Relaxed structures: CrSb2

One point defect at a time was put into CrSb2: Cr vacancy; Sb-on-Cr antisite; Sb vacancy. The perfect cell has 24 atoms. Its lattice was held, and the atoms relaxed.

CrSb2 (I4/mcm), spin-polarized, relaxed in PBE:
{"group": "I4/mcm", "cell": {"a": 6.535, "c": 5.761}, "sites": [["Cr", "4a", 0, 0, 0.25], ["Sb", "8h", 0.1593, 0.3407, 0.5]]}

A neutral Cr vacancy in CrSb2 (I4/mcm), 24-atom cell, spin-polarized, relaxed in PBE:
{"group": "I422", "cell": {"a": 9.242, "c": 11.522}, "sites": [["Cr", "2b", 0, 0, 0.5], ["Cr", "4c", 0, 0.5, 0], ["Cr", "4d", 0, 0.5, 0.25], ["Cr", "4e", 0, 0, 0.2423], ["Sb", "16k", 0.0874, 0.257, 0.1304], ["Sb", "16k", 0.0919, 0.2504, 0.6247]]}

A neutral Sb-on-Cr antisite in CrSb2 (I4/mcm), 24-atom cell, spin-polarized, relaxed in PBE:
{"group": "I422", "cell": {"a": 9.242, "c": 11.522}, "sites": [["Cr", "2b", 0, 0, 0.5], ["Cr", "4c", 0, 0.5, 0], ["Cr", "4d", 0, 0.5, 0.25], ["Cr", "4e", 0, 0, 0.2477], ["Sb", "2a", 0, 0, 0], ["Sb", "16k", 0.0918, 0.25, 0.6242], ["Sb", "16k", 0.0923, 0.2661, 0.1354]]}

A neutral Sb vacancy in CrSb2 (I4/mcm), 24-atom cell, spin-polarized, relaxed in PBE:
{"group": "Imm2", "cell": {"a": 9.242, "b": 11.522, "c": 9.242}, "sites": [["Cr", "8e", 0.2373, 0.3685, 0.245], ["Cr", "8e", 0.2497, 0.1221, 0.2529], ["Sb", "2a", 0, 0, 0.1543], ["Sb", "2b", 0, 0.5, 0.1548], ["Sb", "2b", 0, 0.5, 0.8377], ["Sb", "4c", 0.1587, 0, 0.5085], ["Sb", "4c", 0.1644, 0.5, 0.4928], ["Sb", "4d", 0, 0.2375, 0.6673], ["Sb", "4d", 0, 0.2424, 0.3458], ["Sb", "8e", 0.1585, 0.2427, 0.998]]}
